Relaxed structures: PbCl2

Films of PbCl2 with (010) faces were cut to different thicknesses. Each has the bulk's composition, and bare surfaces. The in-plane lattice was held at the bulk's, and all atoms relaxed.

The (010) surface of PbCl2 (Pnma), 4.5 Å film, relaxed in r2SCAN (VASP):
12
Lattice="9.1631 0 0 0 7.6593 0 0 0 15.2383" pbc="T T F"
Cl 0.725 0.893 6.127
Cl 3.857 4.722 6.127
Cl 6.074 0.455 6.476
Cl 7.671 4.284 6.476
Pb 3.462 2.013 7.3
Pb 1.119 5.843 7.3
Pb 8.044 1.816 7.938
Pb 5.701 5.646 7.938
Cl 1.492 3.375 8.763
Cl 3.089 7.205 8.763
Cl 5.307 2.937 9.111
Cl 8.438 6.767 9.111

The (010) surface of PbCl2 (Pnma), 6.7 Å film, relaxed in r2SCAN (VASP):
18
Lattice="9.1631 0 0 0 7.6593 0 0 0 17.4766" pbc="T T F"
Cl 1.607 0.197 5.235
Cl 2.974 4.026 5.235
Pb 3.326 1.831 6.749
Pb 1.255 5.661 6.749
Cl 6.067 0.739 6.771
Cl 7.677 4.568 6.771
Pb 7.449 2.426 8.738
Cl 1.418 3.016 8.738
Cl 4.828 3.548 8.738
Pb 6.296 6.256 8.738
Cl 3.163 6.846 8.738
Cl 8.917 7.377 8.738
Cl 6.067 0.739 10.705
Pb 3.326 1.831 10.727
Cl 7.677 4.568 10.705
Pb 1.255 5.661 10.727
Cl 1.607 0.197 12.242
Cl 2.974 4.026 12.242

The (010) surface of PbCl2 (Pnma), 9.0 Å film, relaxed in r2SCAN (VASP):
24
Lattice="9.1631 0 0 0 7.6593 0 0 0 19.715" pbc="T T F"
Cl 0.634 0.837 5.913
Cl 3.948 4.666 5.913
Cl 6.146 0.199 6.423
Cl 7.598 4.029 6.423
Pb 3.479 1.855 6.832
Pb 1.103 5.684 6.832
Pb 8.09 1.626 7.924
Pb 5.655 5.455 7.924
Cl 1.627 3.347 8.375
Cl 2.955 7.177 8.375
Cl 5.177 2.612 8.804
Cl 8.568 6.442 8.804
Cl 0.595 1.218 10.91
Cl 3.986 5.047 10.91
Cl 6.208 0.483 11.34
Cl 7.536 4.312 11.34
Pb 3.508 2.204 11.791
Pb 1.073 6.034 11.791
Pb 8.06 1.975 12.883
Pb 5.684 5.805 12.883
Cl 1.565 3.63 13.292
Cl 3.017 7.46 13.292
Cl 5.215 2.993 13.802
Cl 8.529 6.823 13.802
